Orthorhombic Au4Cu3 from first principles

This crystal was built from Au4Ag3 (Immm) by replacing Ag by Cu.

We optimised the atoms and lattice with plane-wave r2SCAN in our DFT code, keeping the symmetry. For comparison we relaxed it with PBEsol (our DFT code) and the machine-learned potential SevenNet-l3i5.

Computing times, on virtual CPUs of a shared AMD EPYC server
Method | k-points | One run
r2SCAN (our DFT code) | 13×13×13 | 1.8 min on 2 CPUs
r2SCAN (VASP) | 13×13×13 | not given
PBEsol (our DFT code) | 13×13×13 | 2.4 min on 1 CPU
HSEsol (our DFT code) | 11×11×11 | 59 s on 16 CPUs
HSE06 (our DFT code) | 11×11×11 | 45 s on 16 CPUs
SevenNet-l3i5 | n/a | under 1 s on 1 CPU
One run is the wall time to compute the 7-atom cell from scratch, at fixed geometry with those k-points, plus any analysis of its bands, orbitals and charges, which differs between methods.

The density of states is a broadened average over interpolated bands, and can be 20% or more from the value at the Fermi level itself.

data_Au4Cu3
_symmetry_space_group_name_H-M 'Immm'
_symmetry_Int_Tables_number 71
_cell_length_a 2.821
_cell_length_b 3.553
_cell_length_c 20.94
_cell_angle_alpha 90
_cell_angle_beta 90
_cell_angle_gamma 90
loop_
_atom_site_label
_atom_site_fract_x
_atom_site_fract_y
_atom_site_fract_z
Cu1 0 0 0
Cu2 0 0 0.1386
Au1 0 0 0.293
Au2 0 0 0.431

Formation energy (eV/atom): r2SCAN gives −0.049, PBEsol gives −0.048, SevenNet-l3i5 gives −0.037
Volume per atom (Å³): r2SCAN gives 14.99, PBEsol gives 14.64, SevenNet-l3i5 gives 15.50
Bulk modulus (GPa): PBEsol gives 171, SevenNet-l3i5 gives 133
Density of states at E_F (states/eV per atom): r2SCAN gives 0.25, PBEsol gives 0.26
Shear modulus (GPa): PBEsol gives 40, SevenNet-l3i5 gives 27
Debye temperature from elasticity (K): PBEsol gives 220, SevenNet-l3i5 gives 183
Highest phonon at Γ (cm⁻¹): PBEsol gives 200, SevenNet-l3i5 gives 168

It has no band gap in r2SCAN. It has none in HSEsol or HSE06 either.

At 0 K, PBEsol finds no imaginary vibration at the zone centre.